Relaxed structures: CuYOS

Films of CuYOS with (11-20) faces were cut to different thicknesses. Each has the bulk's composition, and bare surfaces. Indices refer to the conventional cell of the ordered crystal (R3m). The in-plane lattice was held at the bulk's, and all atoms relaxed.

The (11-20) surface of CuYOS (R3m), 5.7 Å film, relaxed in PBEsol (VASP):
12
Lattice="5.4704 0.0011 0 -2.6611 6.0473 0 0 0 16.8109" pbc="T T F"
S 0.175 1.12 6.204
Y 3.102 0.12 6.612
O 1.313 4.328 6.739
Cu -0.347 3.072 7.03
Cu 0.314 0.792 8.405
O 2.932 1.221 8.405
Y 2.106 3.294 8.405
S -1.196 4.632 8.405
Cu -0.347 3.072 9.781
O 1.313 4.328 10.072
Y 3.102 0.12 10.198
S 0.175 1.12 10.607

The (11-20) surface of CuYOS (R3m), 7.6 Å film, relaxed in PBEsol (VASP):
16
Lattice="5.4704 0.0011 0 -2.6611 6.0473 0 0 0 18.7164" pbc="T T F"
S 0.287 1.148 6.061
Y 3.234 0.252 6.543
O 1.271 4.416 6.844
Cu -0.408 3.031 6.891
Cu 0.583 0.457 8.187
O 2.822 1.251 8.34
Y 1.851 3.232 8.502
S -1.213 4.359 8.488
Y 3.182 0.208 10.215
S 0.118 1.336 10.228
O 1.492 4.274 10.377
Cu -0.747 3.481 10.529
Cu 0.922 0.008 11.825
O 2.602 1.392 11.872
Y 1.904 3.275 12.174
S -1.044 4.171 12.655

The (11-20) surface of CuYOS (R3m), 9.5 Å film, relaxed in PBEsol (VASP):
20
Lattice="5.4704 0.0011 0 -2.6611 6.0473 0 0 0 20.6219" pbc="T T F"
S 0.308 1.126 6.118
Y 3.232 0.243 6.618
Cu -0.379 3.057 6.815
O 1.296 4.396 6.799
Cu 0.568 0.463 8.246
O 2.863 1.236 8.44
S -1.219 4.381 8.379
Y 1.872 3.234 8.468
Y 3.027 0.135 10.311
S 0.168 1.281 10.311
Cu -0.667 3.369 10.311
O 1.458 4.307 10.311
O 2.863 1.236 12.182
Y 1.872 3.234 12.154
S -1.219 4.381 12.243
Cu 0.568 0.463 12.376
Cu -0.379 3.057 13.807
O 1.296 4.396 13.823
Y 3.232 0.243 14.004
S 0.308 1.126 14.504

The (11-20) surface of CuYOS (R3m), 11.4 Å film, relaxed in PBEsol (VASP):
24
Lattice="5.4704 0.0011 0 -2.6611 6.0473 0 0 0 22.5274" pbc="T T F"
S 0.357 1.153 6.05
Y 3.298 0.291 6.597
Cu -0.341 3.052 6.827
O 1.307 4.436 6.866
Cu 0.624 0.452 8.164
O 2.847 1.246 8.419
S -1.211 4.352 8.405
Y 1.858 3.244 8.532
S 0.138 1.253 10.216
Y 3.018 0.126 10.284
Cu -0.709 3.327 10.341
O 1.456 4.288 10.403
O 2.787 1.264 12.124
Cu 0.621 0.304 12.186
Y 1.687 3.15 12.243
S -1.193 4.276 12.311
Y 3.188 0.221 13.995
S 0.12 1.328 14.122
O 1.516 4.269 14.108
Cu -0.707 3.476 14.363
Cu 0.99 0.028 15.701
O 2.638 1.412 15.661
Y 1.967 3.314 15.93
S -0.973 4.176 16.478
